Tetragonal Hf2Ni2AlAs from first principles

Hf2Ni2AlAs was derived from Hf2Ni2AlSb (I-42d) by replacing Sb by As.

HSE06: hybrid DFT (our DFT code), gave the structure
r2SCAN: meta-GGA DFT (our DFT code), relaxed for itself
PET-OMat-S: machine-learned potential, relaxed for itself
mBJ: DFT with a model potential (VASP), at the HSE06 geometry

Computing times, on virtual CPUs of a shared AMD EPYC server
Method | k-points | One run
HSE06 (our DFT code) | 3×3×3 | 98 s on 2 CPUs
r2SCAN (our DFT code) | 6×6×6 | 2.2 min on 1 CPU
mBJ (VASP) | 6×6×6 | not given
DSH (VASP) | 4×4×4 | not given
PET-OMat-S | n/a | under 1 s on 1 CPU
PBEsol+DMFT (w2dynamics) | 6×6×6 | not given
One run is the wall time to compute the 12-atom cell from scratch, at fixed geometry with those k-points, plus any analysis of its bands, orbitals and charges, which differs between methods. One run of DSH (VASP) leaves out the run for its permittivity. Semilocal runs correct the energies, forces and stresses of HSE06 (our DFT code) for a coarse k-mesh, and a single run's time leaves them out. DMFT's k-points and times are for primitive cells, which can have fewer atoms, and one run covers its bands and all the iterations of its loop.

The properties listed below are for a state with no moment on Ni. The HSE06 k-mesh is coarse, which can put its gap about 0.05 eV off.

The crystal is tetragonal (I-42d). Its primitive cell in fractional coordinates:
a, b, c = 7.177, 7.177, 7.177 Å; α, β, γ = 132.01°, 132.01°, 70.22°
Al 0.75 0.25 0.5
Al 0 0 0
Ni 0.6199 0.625 0.4949
Ni 0.375 0.8699 0.9949
Ni 0.1301 0.125 0.5051
Ni 0.875 0.3801 0.0051
As 0.25 0.75 0.5
As 0.5 0.5 0
Hf 0.9962 0.4962 0.5
Hf 0.5038 0.0038 0.5
Hf 0.7538 0.7538 0
Hf 0.2462 0.2462 0

Property | HSE06 | r2SCAN | PET-OMat-S | mBJ
Band gap (eV) | 0.71 | 0.67 | n/a | 0.47
Formation energy (eV/atom) | −0.798 | −0.765 | −0.693 | n/a
Volume per atom (Å³) | 16.67 | 16.69 | 16.89 | n/a
Bulk modulus (GPa) | 146 | 146 | 140 | n/a
Harmonic-mean hole mass (m_e) | n/a | 0.62 | n/a | n/a
Shear modulus (GPa) | 86 | 85 | 83 | n/a
Debye temperature from elasticity (K) | 389 | 387 | 382 | n/a

In HSE06 the gap is nearly direct. Dynamical mean-field theory (PBEsol+DMFT in w2dynamics; U = 8.5 eV and J = 0.93 eV on Ni d; a static U of 2 eV on As p) describes the paramagnet at 600 K. Such results depend on U and J, and a gap is typically 0.6 eV off. The paramagnet is an insulator, whose states are 18% Ni d just below the gap and 30% just above. It has a gap of about 0.4 eV and no large unscreened d moment.

At 0 K, PBEsol in our DFT code finds no imaginary vibration at the zone centre.